Monoclinic C20H12F2N4O4 from first principles

This crystal was derived from C20H12Br2N4O4 (Cc) by replacing Br by F.

Method
Our DFT code relaxed the cell in rVV10, with our DFT code's soft PAW datasets, plane waves to 420 eV, Gaussian smearing of 0.02 eV. That geometry also served for the hybrid HSE06+D3(BJ) (VASP).

Computing times, on virtual CPUs of a shared AMD EPYC server
Method | k-points | One run
rVV10 (our DFT code) | 3×3×1 | 58 s on 2 CPUs
r2SCAN+D3(BJ) (VASP) | 3×3×1 | not given
MVS (VASP) | 3×3×1 | not given
PBEsol0 (VASP) | 2×2×1 | not given
HSE06+D3(BJ) (VASP) | 3×3×1 | not given
One run is the wall time to compute the 84-atom cell from scratch, at fixed geometry with those k-points, plus any analysis of its bands, orbitals and charges, which differs between methods. Semilocal runs correct the energies, forces and stresses of HSE06+D3(BJ) (VASP) for a coarse k-mesh, and a single run's time leaves them out.

The cell's proportions changed by 34% as it relaxed. The formation energy's elemental references include diamond-cubic C. The HSE06+D3(BJ) k-mesh is coarse, which can put its gap about 0.05 eV off.

Properties
Property | Method and value
Band gap (eV) | rVV10 gives 1.28, HSE06+D3(BJ) gives 2.29
Formation energy (eV/atom) | rVV10 gives −0.282
Volume per atom (Å³) | rVV10 gives 9.82
Bulk modulus (GPa) | rVV10 gives 15

In rVV10 the gap is nearly direct; the valence edge is mainly C p and O p; the conduction edge is mainly C p and O p. The hybrid PBEsol0 in the program VASP disagrees on the band gap, giving 2.99 eV.

Stability
At 0 K, rVV10 finds no imaginary vibration at the zone centre.

Structure
The crystal is monoclinic (Cc). Its primitive cell in extended XYZ format, in Å:
84
Lattice="5.0351 -4.7539 -0.6935 5.0351 4.7539 -0.6935 -4.7965 0 17.8872" pbc="T T T"
H 5.714 1.304 5.905
H 3.315 -1.304 14.849
H 3.459 -3.461 4.302
H 1.061 3.461 13.245
H 1.636 1.897 3.925
H -0.762 -1.897 12.869
H 2.567 1.897 6.318
H 0.169 -1.897 15.261
H 5.702 3.012 1.4
H 3.304 -3.012 10.343
H 4.523 0.924 0.579
H 2.125 -0.924 9.523
H 4.246 -0.995 2.2
H 1.848 0.995 11.143
H 5.049 -0.696 4.537
H 2.651 0.696 13.481
H 3.487 -1.746 8.17
H 5.885 1.746 -0.774
H -0.376 0.943 9.723
H 2.022 -0.943 0.779
H -0.029 -0.988 8.151
H -2.428 0.988 17.095
H -0.728 -0.698 5.74
H -3.126 0.698 14.684
C 5.366 1.244 9.143
C 7.764 -1.244 0.199
C 5.657 0.869 7.86
C 8.055 -0.869 -1.083
C 6.251 -0.504 7.576
C 3.852 0.504 16.519
C 1.488 3.421 9.385
C 3.887 -3.421 0.442
C 1.205 3.756 10.71
C 3.603 -3.756 1.767
C 5.669 0.415 10.282
C 8.067 -0.415 1.338
C 1.805 0.974 4.483
C -0.593 -0.974 13.426
C 2.419 0.975 5.752
C 0.021 -0.975 14.695
C 2.579 -1.329 5.657
C 0.181 1.329 14.6
C 1.674 -1.335 4.557
C -0.725 1.335 13.501
C 5.983 2.222 3.373
C 3.584 -2.222 12.316
C 5.535 2.156 2.046
C 3.137 -2.156 10.989
C 4.884 1.006 1.604
C 2.486 -1.006 10.548
C 4.705 -0.054 2.492
C 2.307 0.054 11.435
C 5.157 0.098 3.801
C 2.758 -0.098 12.744
C 3.293 -2.512 6.188
C 0.895 2.512 15.131
C 3.691 -2.595 7.526
C 1.293 2.595 16.469
C -0.7 1.013 8.685
C -3.098 -1.013 17.629
C -0.478 -0.059 7.819
C -2.876 0.059 16.763
C -0.86 0.072 6.495
C -3.258 -0.072 15.438
N 1.39 -0.171 3.935
N -1.008 0.171 12.878
N 2.856 -0.167 6.289
N 0.457 0.167 15.233
N 5.761 1.213 4.248
N 3.362 -1.213 13.192
N 3.592 -3.549 5.361
N 1.194 3.549 14.305
O 5.46 1.689 6.84
O 3.061 -1.689 15.783
O 6.454 -0.816 6.379
O 4.055 0.816 15.323
O 1.364 2.99 11.712
O 3.762 -2.99 2.768
O 5.5 0.784 11.453
O 7.899 -0.784 2.51
F -0.191 -2.269 10.09
F 2.207 2.269 1.146
F 1.998 2.171 9.109
F 4.397 -2.171 0.165